Cs3NaSe (Pm-3m)

The starting structure is a calculated one from the Alexandria database (agm002546946).

How was it computed?
We optimised the atoms and lattice with plane-wave HSE06 in VASP, keeping the symmetry. We then ran mBJ (VASP) on the result. For comparison we relaxed it with r2SCAN (VASP) and the machine-learned potential PET-MAD-S 1.6.

Computing times, on virtual CPUs of a shared Intel Xeon server
Method | k-points | One run
HSE06 (VASP) | 3×3×3 | 6.2 min on 2 CPUs
r2SCAN (VASP) | 4×4×4 | 2.6 min on 1 CPU
mBJ (VASP) | 4×4×4 | 2.7 min on 1 CPU
B3PW91 (VASP) | 2×2×2 | 2 min on 1 CPU
PET-MAD-S 1.6 | n/a | under 1 s on 1 CPU
One run is the wall time to compute the 5-atom cell from scratch, at fixed geometry with those k-points, plus any analysis of its bands, orbitals and charges, which differs between methods. Semilocal runs correct the energies, forces and stresses of HSE06 (VASP) for a coarse k-mesh, and a single run's time leaves them out.

Where are the atoms?
Cubic, Pm-3m (No. 221), with a = 7.059 Å
Na 1a (0, 0, 0)
Se 1b (1/2, 1/2, 1/2)
Cs 3c (0, 1/2, 1/2)

What does the calculation predict?
Band gap (eV): HSE06 gives 0.62, r2SCAN gives 0.52, mBJ gives 0.60
Formation energy (eV/atom): HSE06 gives −0.638, r2SCAN gives −0.691, PET-MAD-S 1.6 gives −0.673
Volume per atom (Å³): HSE06 gives 70.34, r2SCAN gives 70.96, PET-MAD-S 1.6 gives 70.68
Bulk modulus (GPa): PET-MAD-S 1.6 gives 7
Harmonic-mean electron mass (m_e): r2SCAN gives 0.313, mBJ gives 0.359
Harmonic-mean hole mass (m_e): mBJ gives 1.31
Shear modulus (GPa): PET-MAD-S 1.6 gives 3
Debye temperature from elasticity (K): PET-MAD-S 1.6 gives 84
Highest TO phonon at Γ (cm⁻¹): PET-MAD-S 1.6 gives 89

In HSE06 the gap is indirect. The hybrid B3PW91 in the program VASP disagrees on the band gap, giving 1.15 eV. Local-orbital PBEsol in the program SIESTA disagrees on the volume per atom, giving 64.15 Å³.

What is known of its stability?
At 0 K, PBEsol in the program VASP finds no imaginary vibration at the zone centre, though PET-MAD-S 1.6 finds a vibration that is very soft or unstable.